Computed properties of MgPb2SnTe4 (P2/m)

The starting structure is a calculated one from the Alexandria database (agm004820221).

Our DFT code relaxed the cell in r2SCAN, with our DFT code's soft PAW datasets, plane waves to 500 eV, Gaussian smearing of 0.1 eV. That geometry also served for the hybrid HSE06 (our DFT code). A copy was also relaxed with PBEsol (our DFT code) and the machine-learned potential MACE-MPA-0.

Computing times, on virtual CPUs of a shared AMD EPYC server
Method | k-points | One run
r2SCAN (our DFT code) | 5×8×5 | 2.4 min on 1 CPU
r2SCAN (VASP) | 5×8×5 | not given
PBEsol (our DFT code) | 5×8×5 | 88 s on 1 CPU
MS-B86bl (VASP) | 5×8×5 | not given
HISS (our DFT code) | 3×4×3 | 60 s on 2 CPUs
HSE06 (our DFT code) | 5×8×5 | 92 s on 8 CPUs
MACE-MPA-0 | n/a | under 1 s on 1 CPU
One run is the wall time to compute the 8-atom cell from scratch, at fixed geometry with those k-points, plus any analysis of its bands, orbitals and charges, which differs between methods.

Spin-orbit coupling is left out of the properties listed below, though the crystal holds Pb and Te.

The crystal is monoclinic, P2/m (No. 10), with a = 7.757 Å, b = 4.490 Å, c = 7.816 Å, β = 109.3°. Its sites are Mg 1f (0, 1/2, 1/2); Sn 1g (1/2, 0, 1/2); Te 2m (0.234, 0, 0.729), 2n (0.245, 1/2, 0.266); Pb 1a (0, 0, 0), 1e (1/2, 1/2, 0). Mg has 6 Te at 3.05 to 3.06 Å; Sn has 6 Te at 3.14 to 3.15 Å.

Property | r2SCAN | HSE06 | PBEsol | MACE-MPA-0
Band gap (eV) | 0.31 | 0.40 | 0.02 | n/a
Formation energy (eV/atom) | −0.549 | n/a | −0.454 | −0.487
Volume per atom (Å³) | 32.12 | n/a | 30.96 | 32.64
Bulk modulus (GPa) | n/a | n/a | n/a | 39
Harmonic-mean hole mass (m_e) | 0.07 | 0.07 | n/a | n/a

In r2SCAN the gap is indirect; the valence edge is mainly Te p and Sn s; the conduction edge is mainly Pb p and Mg s. r2SCAN+rVV10+SOC in our DFT code has no result, as its electronic state failed the program's own checks.

At 0 K, MACE-MPA-0 finds no imaginary vibration in a supercell of 16 atoms.